Relaxed structures: MnFe3Co2Ni2

In MnFe3Co2Ni2 at 15 GPa, every Ni atom was replaced by Pd or Pt. Each began in the structure of MnFe3Co2Ni2, and the atoms and the lattice relaxed at 15 GPa within its symmetry.

MnFe3Co2Ni2 (Amm2), at 15 GPa, spin-polarized, relaxed in PBEsol (VASP):
{"group": "Amm2", "cell": {"a": 2.4, "b": 9.6, "c": 6.85}, "sites": [["Co", "4e", 0.5, 0.125, 0.4971], ["Fe", "2a", 0, 0, 0.7454], ["Fe", "4d", 0, 0.2491, 0.2499], ["Mn", "2a", 0, 0, 0.2585], ["Ni", "4e", 0.5, 0.123, 0.001]]}

MnFe3Co2Pd2 (Amm2), at 15 GPa, spin-polarized, relaxed in PBEsol (VASP) (doubtful):
{"group": "Amm2", "cell": {"a": 2.521, "b": 10.039, "c": 7.038}, "sites": [["Co", "4e", 0.5, 0.1224, 0.496], ["Fe", "2a", 0, 0, 0.7302], ["Fe", "4d", 0, 0.2496, 0.7514], ["Mn", "2a", 0, 0, 0.2726], ["Pd", "4e", 0.5, 0.126, 0.0012]]}
